Relaxed structures: V2SnGe

Hydrostatic pressure was applied to V2SnGe. The atoms and the lattice relaxed at each pressure.

V2SnGe (Pmmm), at 4 GPa, relaxed in PBEsol (Quantum ESPRESSO):
{"group": "Pmmm", "cell": {"a": 3.41, "b": 3.956, "c": 4.536}, "sites": [["Ge", "1g", 0, 0.5, 0.5], ["Sn", "1f", 0.5, 0.5, 0], ["V", "1a", 0, 0, 0], ["V", "1d", 0.5, 0, 0.5]]}

V2SnGe (Pmmm), at 8 GPa, relaxed in PBEsol (Quantum ESPRESSO):
{"group": "Pmmm", "cell": {"a": 3.395, "b": 3.926, "c": 4.482}, "sites": [["Ge", "1g", 0, 0.5, 0.5], ["Sn", "1f", 0.5, 0.5, 0], ["V", "1a", 0, 0, 0], ["V", "1d", 0.5, 0, 0.5]]}

V2SnGe (Pmmm), at 12 GPa, relaxed in PBEsol (Quantum ESPRESSO):
{"group": "Pmmm", "cell": {"a": 3.378, "b": 3.9, "c": 4.436}, "sites": [["Ge", "1g", 0, 0.5, 0.5], ["Sn", "1f", 0.5, 0.5, 0], ["V", "1a", 0, 0, 0], ["V", "1d", 0.5, 0, 0.5]]}
